Relaxed structures: BaCu2Sb2

One point defect at a time was put into BaCu2Sb2: Sb vacancy (4-fold site); Ba vacancy. The perfect cell has 30 atoms. Its lattice was held, and the atoms relaxed.

A neutral Sb vacancy (4-fold site) in BaCu2Sb2 (P4/nmm), 30-atom cell, relaxed in r2SCAN:
{"group": "C222", "cell": {"a": 6.629, "b": 19.886, "c": 10.741}, "sites": [["Ba", "4k", 0.25, 0.25, 0.2401], ["Ba", "8l", 0.2482, 0.0829, 0.7573], ["Cu", "2a", 0, 0, 0], ["Cu", "2b", 0, 0.5, 0], ["Cu", "4g", 0, 0.1671, 0], ["Cu", "4g", 0, 0.3325, 0], ["Cu", "4k", 0.25, 0.25, 0.6237], ["Cu", "8l", 0.2265, 0.4121, 0.3701], ["Sb", "2c", 0, 0.5, 0.5], ["Sb", "4h", 0, 0.1613, 0.5], ["Sb", "4h", 0, 0.3301, 0.5], ["Sb", "4k", 0.25, 0.25, 0.8725], ["Sb", "8l", 0.2499, 0.4168, 0.1261]]}

A neutral Sb vacancy (4-fold site) in BaCu2Sb2 (P4/nmm), 30-atom cell, relaxed in PBEsol:
{"group": "C222", "cell": {"a": 6.547, "b": 19.64, "c": 10.586}, "sites": [["Ba", "4k", 0.25, 0.25, 0.2404], ["Ba", "8l", 0.2487, 0.083, 0.7575], ["Cu", "2a", 0, 0, 0], ["Cu", "2b", 0, 0.5, 0], ["Cu", "4g", 0, 0.167, 0], ["Cu", "4g", 0, 0.3327, 0], ["Cu", "4k", 0.25, 0.25, 0.625], ["Cu", "8l", 0.2295, 0.413, 0.3704], ["Sb", "2c", 0, 0.5, 0.5], ["Sb", "4h", 0, 0.1611, 0.5], ["Sb", "4h", 0, 0.3303, 0.5], ["Sb", "4k", 0.25, 0.25, 0.8729], ["Sb", "8l", 0.2499, 0.0832, 0.1259]]}

A neutral Ba vacancy in BaCu2Sb2 (P4/nmm), 30-atom cell, relaxed in r2SCAN:
{"group": "Cmm2", "cell": {"a": 6.629, "b": 19.886, "c": 10.741}, "sites": [["Ba", "2b", 0, 0.5, 0.7576], ["Ba", "4e", 0, 0.1667, 0.7608], ["Ba", "4e", 0, 0.3345, 0.2385], ["Cu", "2a", 0, 0, 0.6247], ["Cu", "2b", 0, 0.5, 0.3712], ["Cu", "4c", 0.25, 0.25, 0.0018], ["Cu", "4e", 0, 0.1671, 0.3727], ["Cu", "4e", 0, 0.3356, 0.6271], ["Cu", "8f", 0.2391, 0.0776, 0.005], ["Sb", "2a", 0, 0, 0.8695], ["Sb", "2b", 0, 0.5, 0.1277], ["Sb", "4c", 0.25, 0.25, 0.5013], ["Sb", "4e", 0, 0.1644, 0.1262], ["Sb", "4e", 0, 0.335, 0.8781], ["Sb", "8f", 0.2471, 0.0823, 0.4946]]}

A neutral Ba vacancy in BaCu2Sb2 (P4/nmm), 30-atom cell, relaxed in PBEsol:
{"group": "Cmm2", "cell": {"a": 6.547, "b": 19.64, "c": 10.586}, "sites": [["Ba", "2b", 0, 0.5, 0.7572], ["Ba", "4e", 0, 0.1665, 0.7608], ["Ba", "4e", 0, 0.3341, 0.2395], ["Cu", "2a", 0, 0, 0.6269], ["Cu", "2b", 0, 0.5, 0.3713], ["Cu", "4c", 0.25, 0.25, 0.002], ["Cu", "4e", 0, 0.1675, 0.3718], ["Cu", "4e", 0, 0.3356, 0.6281], ["Cu", "8f", 0.2454, 0.0793, 0.0028], ["Sb", "2a", 0, 0, 0.872], ["Sb", "2b", 0, 0.5, 0.128], ["Sb", "4c", 0.25, 0.25, 0.502], ["Sb", "4e", 0, 0.164, 0.1256], ["Sb", "4e", 0, 0.3345, 0.8775], ["Sb", "8f", 0.2473, 0.0825, 0.4951]]}
